Trigonal Ga4Sb3P5As2 from first principles

Ga4Sb3P5As2 was modelled from Ga4Al3P5As2 (R3m; itself made from GaP by substitution) by replacing Al by Sb.

Structure relaxed by r2SCAN in the program VASP. Relaxed separately: PBEsol (VASP) and the machine-learned potential MACE-MPA-0.

Computing times, on virtual CPUs of a shared Intel Xeon server
Method | k-points | One run
r2SCAN (VASP) | 8×8×8 | 3.8 min on 12 CPUs
PBEsol (VASP) | 8×8×8 | 2.6 min on 8 CPUs
HSE06 (VASP) | 5×5×5 | 2.8 h on 16 CPUs
MACE-MPA-0 | n/a | under 1 s on 1 CPU
One run is the wall time to compute the 14-atom cell from scratch, at fixed geometry with those k-points, plus any analysis of its bands, orbitals and charges, which differs between methods.

The cell's proportions changed by 23% as it relaxed. A machine-learned potential finds that this structure, once disturbed, distorts and gains at least 77 meV per atom. The formation energy's elemental references include orthorhombic P. The density of states is a broadened average over interpolated bands, and can be 20% or more from the value at the Fermi level itself.

The crystal is trigonal (R3m). Its primitive cell in POSCAR format:
Ga4Sb3P5As2
1.0
-3.8723 0 0
1.9362 -3.3535 0
1.9362 1.1178 28.1532
Sb P Ga As
3 5 4 2
Direct
0.5728 0.2864 0.8592
0.7055 0.8527 0.5582
0.4443 0.7221 0.1664
0.0714 0.5357 0.6072
0.6249 0.8125 0.4374
0.2171 0.1086 0.3257
0.8095 0.4047 0.2142
0.3521 0.6761 0.0282
0.0053 0.0026 0.0079
0.13 0.565 0.695
0.2755 0.1378 0.4133
0.8676 0.4338 0.3014
0.9412 0.9706 0.9118
0.4827 0.2414 0.7241

Property | r2SCAN | PBEsol | MACE-MPA-0
Formation energy (eV/atom) | −0.057 | 0.019 | −0.073
Volume per atom (Å³) | 26.11 | 24.99 | 27.05
Density of states within 0.4 eV of E_F (states/eV per atom) | 0.27 | 0.32 | n/a

It has no band gap in r2SCAN.

At 0 K, MACE-MPA-0 finds a vibration that is very soft or unstable.